Relaxed structures: InGa3Al2As2Sb4

The In and Ga atoms of InGa3Al2As2Sb4 were arranged in different patterns on the sites that they share. All patterns used one cell of 24 atoms with 8 of these sites, and the atoms and the lattice relaxed.

InGa3Al2As2Sb4 (P1), P1 order with 50% unlike pairs, relaxed in HSE06 (VASP):
24
Lattice="-3.7191 5.477 -3.3614 6.1831 5.4733 4.8568 4.9285 -0.0032 -8.2189" pbc="T T T"
As 2.498 4.059 -9.628
Sb 3.656 7.754 -7.83
Ga 2.508 5.358 -7.485
Sb 0.008 5.949 -6.728
Ga 6.065 3.671 -6.326
As 3.696 4.05 -5.701
Al 2.51 1.926 -5.251
Al 7.486 7.409 -4.504
Sb 4.976 7.835 -3.756
In 3.746 5.352 -3.376
Sb 1.124 5.934 -2.59
Sb 8.539 5.931 -2.59
Ga -0.141 3.647 -2.196
Ga 7.274 3.643 -2.196
Ga 4.833 9.148 -1.468
As 4.985 4.059 -1.41
Al 3.79 1.935 -1.142
As 2.464 9.527 -0.844
Sb 1.28 2.362 -0.394
Al 1.278 7.403 -0.394
Sb 6.143 7.754 0.388
Ga 4.995 5.358 0.734
Sb 2.495 5.948 1.491
In 2.513 10.829 1.481

InGa3Al2As2Sb4 (P1), P1 order with 50% unlike pairs, relaxed in PBEsol (VASP):
24
Lattice="-3.7043 5.4524 -3.3565 6.1805 5.4572 4.8392 4.922 0.0106 -8.1989" pbc="T T T"
As 2.505 4.062 -9.605
Sb 3.659 7.736 -7.815
Ga 2.515 5.35 -7.47
Sb 0.021 5.922 -6.717
Ga 6.063 3.669 -6.313
As 3.702 4.049 -5.697
Al 2.512 1.93 -5.238
Al 7.489 7.396 -4.502
Sb 4.976 7.816 -3.753
In 3.747 5.338 -3.373
Sb 1.127 5.906 -2.586
Sb 8.531 5.914 -2.588
Ga -0.139 3.631 -2.192
Ga 7.264 3.639 -2.194
Ga 4.84 9.119 -1.472
As 4.987 4.059 -1.407
Al 3.789 1.936 -1.144
As 2.479 9.499 -0.856
Sb 1.277 2.356 -0.395
Al 1.289 7.379 -0.397
Sb 6.14 7.733 0.382
Ga 4.997 5.347 0.727
Sb 2.502 5.919 1.481
In 2.524 10.788 1.468

InGa3Al2As2Sb4 (P1), P1 order with 43% unlike pairs, relaxed in HSE06 (VASP):
24
Lattice="-3.7187 5.4726 -3.3527 6.1794 5.4677 4.8466 4.9322 -0.0056 -8.209" pbc="T T T"
As 2.346 4.128 -9.68
Sb 3.675 7.742 -7.807
Ga 2.49 5.362 -7.495
Sb 0.012 5.951 -6.706
Ga 6.08 3.642 -6.309
As 3.708 4.047 -5.717
Al 2.568 1.897 -5.297
Al 7.482 7.408 -4.51
Sb 4.985 7.843 -3.75
In 3.796 5.353 -3.387
Sb 8.662 5.915 -2.665
Sb 1.229 6.033 -2.571
In -0.131 3.64 -2.198
Ga 7.314 3.66 -2.208
Ga 4.823 9.154 -1.466
As 5.013 4.058 -1.408
Al 3.813 1.936 -1.136
As 2.49 9.598 -0.726
Al 1.31 7.453 -0.352
Sb 1.299 2.207 -0.302
Sb 6.186 7.681 0.264
Ga 5.012 5.343 0.752
Sb 2.501 5.927 1.485
Ga 2.507 10.826 1.478

InGa3Al2As2Sb4 (P1), P1 order with 43% unlike pairs, relaxed in PBEsol (VASP):
24
Lattice="-3.7082 5.4535 -3.3515 6.1823 5.4559 4.8342 4.9294 0.0078 -8.1966" pbc="T T T"
As 2.35 4.136 -9.669
Sb 3.676 7.731 -7.799
Ga 2.497 5.356 -7.488
Sb 0.023 5.927 -6.7
Ga 6.081 3.644 -6.302
As 3.715 4.049 -5.719
Al 2.574 1.897 -5.291
Al 7.49 7.401 -4.511
Sb 4.987 7.832 -3.751
In 3.802 5.345 -3.387
Sb 8.665 5.901 -2.669
Sb 1.235 6.014 -2.568
In -0.129 3.626 -2.198
Ga 7.31 3.66 -2.209
Ga 4.83 9.132 -1.472
As 5.02 4.062 -1.405
Al 3.815 1.939 -1.139
As 2.507 9.582 -0.732
Al 1.32 7.438 -0.352
Sb 1.299 2.201 -0.3
Sb 6.188 7.663 0.251
Ga 5.018 5.334 0.751
Sb 2.509 5.902 1.477
Ga 2.521 10.797 1.467

InGa3Al2As2Sb4 (P1), P1 order with 43% unlike pairs, relaxed in r2SCAN (VASP):
24
Lattice="-3.7199 5.4708 -3.3597 6.1957 5.4718 4.8507 4.9419 0.0028 -8.2212" pbc="T T T"
As 2.352 4.136 -9.694
Sb 3.685 7.755 -7.821
Ga 2.499 5.371 -7.51
Sb 0.018 5.951 -6.716
Ga 6.094 3.652 -6.325
As 3.72 4.053 -5.737
Al 2.579 1.903 -5.307
Al 7.505 7.42 -4.52
Sb 4.999 7.851 -3.76
In 3.81 5.355 -3.396
Sb 8.684 5.92 -2.672
Sb 1.237 6.035 -2.573
In -0.131 3.638 -2.202
Ga 7.328 3.669 -2.211
Ga 4.839 9.158 -1.476
As 5.03 4.063 -1.407
Al 3.826 1.941 -1.136
As 2.507 9.605 -0.731
Al 1.322 7.461 -0.354
Sb 1.303 2.203 -0.3
Sb 6.202 7.686 0.255
Ga 5.028 5.349 0.75
Sb 2.512 5.928 1.484
Ga 2.522 10.826 1.479

InGa3Al2As2Sb4 (P1), P1 order with 36% unlike pairs, relaxed in HSE06 (VASP):
24
Lattice="-3.715 5.4648 -3.3542 6.187 5.4707 4.8512 4.9381 -0.0028 -8.2199" pbc="T T T"
As 2.471 4.105 -9.757
Sb 3.688 7.682 -7.936
Ga 2.519 5.325 -7.549
Sb 0.045 5.948 -6.726
Ga 6.069 3.632 -6.381
As 3.723 4.067 -5.72
Al 2.565 1.939 -5.268
Al 7.548 7.42 -4.523
Sb 5.08 7.779 -3.635
In 3.757 5.342 -3.373
Sb 8.765 6.008 -2.659
Sb 1.148 5.928 -2.586
Ga -0.137 3.64 -2.206
In 7.327 3.659 -2.205
Ga 4.855 9.168 -1.409
As 4.903 4.076 -1.334
Al 3.766 1.925 -1.131
As 2.494 9.576 -0.73
Sb 1.226 2.267 -0.417
Al 1.324 7.407 -0.395
Sb 6.193 7.743 0.384
Ga 4.997 5.381 0.8
Sb 2.481 5.927 1.501
Ga 2.568 10.831 1.461

InGa3Al2As2Sb4 (P1), P1 order with 36% unlike pairs, relaxed in PBEsol (VASP):
24
Lattice="-3.7031 5.4439 -3.3517 6.1861 5.4566 4.8378 4.9324 0.0097 -8.2048" pbc="T T T"
As 2.476 4.107 -9.745
Sb 3.69 7.662 -7.931
Ga 2.524 5.313 -7.542
Sb 0.057 5.926 -6.72
Ga 6.067 3.626 -6.375
As 3.728 4.066 -5.72
Al 2.564 1.94 -5.258
Al 7.55 7.408 -4.522
Sb 5.081 7.764 -3.627
In 3.76 5.33 -3.372
Sb 8.764 5.994 -2.66
Sb 1.152 5.904 -2.584
Ga -0.136 3.627 -2.204
In 7.321 3.652 -2.206
Ga 4.859 9.149 -1.411
As 4.905 4.082 -1.327
Al 3.768 1.927 -1.132
As 2.507 9.558 -0.735
Sb 1.225 2.261 -0.421
Al 1.337 7.388 -0.4
Sb 6.189 7.728 0.378
Ga 4.998 5.376 0.802
Sb 2.483 5.899 1.494
Ga 2.582 10.798 1.452
